Relaxed structures: CaWO4

The amount of Ru in CaWO4 was varied, by putting it in place of one Ca atom in cells of 60 and 24 atoms. In each cell the atoms and the lattice relaxed.

Ru substituting for Ca in CaWO4 (I41/a), 10% Ru, spin-polarized, relaxed in HSE06:
{"group": "I-4", "cell": {"a": 11.755, "c": 11.36}, "sites": [["Ca", "2b", 0, 0, 0.5], ["Ca", "8g", 0.0997, 0.7995, 0.75], ["Ca", "8g", 0.1, 0.3002, 0.0009], ["O", "8g", 0.0075, 0.1352, 0.3356], ["O", "8g", 0.0088, 0.6302, 0.4108], ["O", "8g", 0.0326, 0.1939, 0.5821], ["O", "8g", 0.0346, 0.6911, 0.1628], ["O", "8g", 0.0662, 0.1083, 0.0855], ["O", "8g", 0.0669, 0.6078, 0.6645], ["O", "8g", 0.0915, 0.1664, 0.8347], ["O", "8g", 0.092, 0.6653, 0.9157], ["O", "8g", 0.2086, 0.2344, 0.4132], ["O", "8g", 0.2088, 0.7337, 0.3355], ["Ru", "2c", 0, 0.5, 0.25], ["W", "2a", 0, 0, 0], ["W", "2d", 0, 0.5, 0.75], ["W", "8g", 0.0993, 0.3016, 0.4966], ["W", "8g", 0.1006, 0.7989, 0.2494]]}

Ru substituting for Ca in CaWO4 (I41/a), 10% Ru, spin-polarized, relaxed in PBEsol:
{"group": "I-4", "cell": {"a": 11.655, "c": 11.197}, "sites": [["Ca", "2b", 0, 0, 0.5], ["Ca", "8g", 0.0996, 0.7996, 0.75], ["Ca", "8g", 0.1001, 0.3004, 0.001], ["O", "8g", 0.0098, 0.1365, 0.3373], ["O", "8g", 0.0113, 0.6295, 0.4081], ["O", "8g", 0.0327, 0.1917, 0.583], ["O", "8g", 0.0349, 0.6865, 0.162], ["O", "8g", 0.0645, 0.1115, 0.0875], ["O", "8g", 0.0661, 0.6105, 0.6626], ["O", "8g", 0.0887, 0.1654, 0.8368], ["O", "8g", 0.0893, 0.6646, 0.914], ["O", "8g", 0.2113, 0.7349, 0.3377], ["O", "8g", 0.2114, 0.2359, 0.4105], ["Ru", "2c", 0, 0.5, 0.25], ["W", "2a", 0, 0, 0], ["W", "2d", 0, 0.5, 0.75], ["W", "8g", 0.0991, 0.3021, 0.4958], ["W", "8g", 0.1007, 0.7984, 0.2488]]}

Ru substituting for Ca in CaWO4 (I41/a), 10% Ru, spin-polarized, relaxed in r2SCAN:
{"group": "I-4", "cell": {"a": 11.707, "c": 11.298}, "sites": [["Ca", "2b", 0, 0, 0.5], ["Ca", "8g", 0.0997, 0.7997, 0.7499], ["Ca", "8g", 0.1001, 0.3002, 0.0008], ["O", "8g", 0.0091, 0.1356, 0.3364], ["O", "8g", 0.0101, 0.6304, 0.4103], ["O", "8g", 0.0329, 0.1921, 0.5831], ["O", "8g", 0.0346, 0.689, 0.1626], ["O", "8g", 0.0655, 0.11, 0.0864], ["O", "8g", 0.0663, 0.6095, 0.6636], ["O", "8g", 0.09, 0.1658, 0.8357], ["O", "8g", 0.0903, 0.6652, 0.9147], ["O", "8g", 0.2101, 0.2351, 0.4124], ["O", "8g", 0.2102, 0.7342, 0.3364], ["Ru", "2c", 0, 0.5, 0.25], ["W", "2a", 0, 0, 0], ["W", "2d", 0, 0.5, 0.75], ["W", "8g", 0.0993, 0.3016, 0.497], ["W", "8g", 0.1005, 0.7989, 0.2493]]}

Ru substituting for Ca in CaWO4 (I41/a), 25% Ru, spin-polarized, relaxed in HSE06:
24
Lattice="-2.6254 -2.6235 -5.6475 2.6254 2.6235 -5.6475 5.2482 -5.2443 0" pbc="T T T"
O 1.36 -0.801 -9.451
O 3.88 -4.449 -9.443
W 2.623 -5.245 -8.466
Ca 5.249 -2.621 -8.467
O 3.412 -6.513 -7.496
O 1.835 -3.977 -7.496
O 3.425 -1.245 -7.498
O 1.825 1.246 -7.498
O 4.471 -3.993 -6.6
O 0.77 -1.3 -6.639
W -0.015 -5.222 -5.645
Ca 2.628 -2.617 -5.648
W 0.014 -0.023 -5.645
Ca 2.622 2.618 -5.648
O 3.994 -6.047 -4.673
O 1.253 -4.443 -4.673
O 3.952 -0.752 -4.674
O 1.298 0.753 -4.674
O 3.992 -3.417 -3.795
O 1.264 -1.821 -3.803
W -0.001 -2.623 -2.837
Ru 2.625 0.001 -2.83
O 3.401 -3.873 -0.953
O 1.854 -1.322 -0.991

Ru substituting for Ca in CaWO4 (I41/a), 25% Ru, spin-polarized, relaxed in PBEsol:
24
Lattice="-2.5982 -2.5986 -5.5505 2.5982 2.5986 -5.5505 5.1981 -5.1989 0" pbc="T T T"
O 3.84 -4.377 -9.306
O 1.332 -0.844 -9.303
W 2.6 -5.198 -8.308
Ca 5.198 -2.6 -8.319
O 3.43 -6.476 -7.355
O 1.769 -3.921 -7.355
O 3.432 -1.227 -7.339
O 1.765 1.226 -7.339
O 0.786 -1.315 -6.559
O 4.383 -3.965 -6.51
W -0.016 -5.163 -5.552
W 0.017 -0.035 -5.552
Ca 2.606 -2.589 -5.549
Ca 2.592 2.589 -5.549
O 3.956 -6.042 -4.562
O 1.243 -4.355 -4.562
O 3.895 -0.762 -4.571
O 1.302 0.762 -4.571
O 3.957 -3.421 -3.755
O 1.267 -1.755 -3.753
W 0 -2.599 -2.795
Ru 2.599 0 -2.782
O 3.414 -3.833 -0.96
O 1.813 -1.285 -1.008

Ru substituting for Ca in CaWO4 (I41/a), 25% Ru, spin-polarized, relaxed in r2SCAN:
24
Lattice="-2.6129 -2.6126 -5.6169 2.6129 2.6126 -5.6169 5.2263 -5.2256 0" pbc="T T T"
O 3.866 -4.416 -9.4
O 1.349 -0.821 -9.408
W 2.613 -5.225 -8.414
Ca 5.226 -2.613 -8.42
O 3.423 -6.496 -7.447
O 1.804 -3.955 -7.447
O 3.431 -1.243 -7.446
O 1.795 1.242 -7.446
O 4.429 -3.978 -6.574
O 0.785 -1.304 -6.614
W -0.013 -5.199 -5.617
Ca 2.619 -2.606 -5.616
W 0.013 -0.026 -5.617
Ca 2.607 2.606 -5.616
O 3.973 -6.046 -4.638
O 1.254 -4.405 -4.638
O 3.929 -0.765 -4.64
O 1.297 0.765 -4.64
O 3.974 -3.423 -3.783
O 1.264 -1.792 -3.791
W 0 -2.613 -2.822
Ru 2.613 0 -2.815
O 3.411 -3.861 -0.957
O 1.828 -1.309 -0.998
